Relaxed structures: Nb6AlSiC4

In Nb6AlSiC4, one C atom in 16 (site 2 of 2) was replaced by B or Cl. All runs used one cell of 48 atoms, in which the atoms and the lattice relaxed.

B substituting for C (site 2 of 2) in Nb6AlSiC4 (P-6m2), 1 in 16, relaxed in PBEsol:
{"group": "P3m1", "cell": {"a": 6.224, "c": 18.614}, "sites": [["Al", "1c", "2/3", "1/3", 0.0001], ["Al", "3d", 0.1665, 0.3329, 0.0001], ["B", "1a", 0, 0, 0.6727], ["C", "1a", 0, 0, 0.326], ["C", "1b", "1/3", "2/3", 0.1852], ["C", "1b", "1/3", "2/3", 0.8157], ["C", "3d", 0.3332, 0.1666, 0.1853], ["C", "3d", 0.3338, 0.1669, 0.8151], ["C", "3d", 0.5003, 0.0005, 0.3259], ["C", "3d", 0.5006, 0.0012, 0.6738], ["Nb", "1a", 0, 0, 0.1202], ["Nb", "1a", 0, 0, 0.8798], ["Nb", "1b", "1/3", "2/3", 0.3922], ["Nb", "1b", "1/3", "2/3", 0.608], ["Nb", "1c", "2/3", "1/3", 0.2552], ["Nb", "1c", "2/3", "1/3", 0.7448], ["Nb", "3d", 0.1666, 0.3332, 0.255], ["Nb", "3d", 0.1677, 0.3354, 0.7454], ["Nb", "3d", 0.3333, 0.1667, 0.3933], ["Nb", "3d", 0.3388, 0.1694, 0.6058], ["Nb", "3d", 0.5, 0, 0.1203], ["Nb", "3d", 0.5004, 0.0008, 0.8802], ["Si", "1c", "2/3", "1/3", 0.4998], ["Si", "3d", 0.1687, 0.3374, 0.4999]]}

Cl substituting for C (site 2 of 2) in Nb6AlSiC4 (P-6m2), 1 in 16, relaxed in PBEsol:
{"group": "P3m1", "cell": {"a": 6.273, "c": 18.633}, "sites": [["Al", "1c", "2/3", "1/3", 0.0024], ["Al", "3d", 0.166, 0.3321, 0.001], ["C", "1a", 0, 0, 0.3249], ["C", "1b", "1/3", "2/3", 0.1848], ["C", "1b", "1/3", "2/3", 0.8246], ["C", "3d", 0.333, 0.1665, 0.8162], ["C", "3d", 0.3334, 0.1667, 0.185], ["C", "3d", 0.5001, 0.0002, 0.6738], ["C", "3d", 0.5006, 0.0012, 0.325], ["Cl", "1a", 0, 0, 0.6716], ["Nb", "1a", 0, 0, 0.1205], ["Nb", "1a", 0, 0, 0.8802], ["Nb", "1b", "1/3", "2/3", 0.3879], ["Nb", "1b", "1/3", "2/3", 0.6113], ["Nb", "1c", "2/3", "1/3", 0.256], ["Nb", "1c", "2/3", "1/3", 0.7445], ["Nb", "3d", 0.1663, 0.3326, 0.2543], ["Nb", "3d", 0.1807, 0.3614, 0.7521], ["Nb", "3d", 0.3323, 0.1662, 0.3924], ["Nb", "3d", 0.3706, 0.1853, 0.5987], ["Nb", "3d", 0.5, 0.0001, 0.1207], ["Nb", "3d", 0.5016, 0.0032, 0.8817], ["Si", "1c", "2/3", "1/3", 0.4932], ["Si", "3d", 0.1759, 0.3517, 0.4984]]}
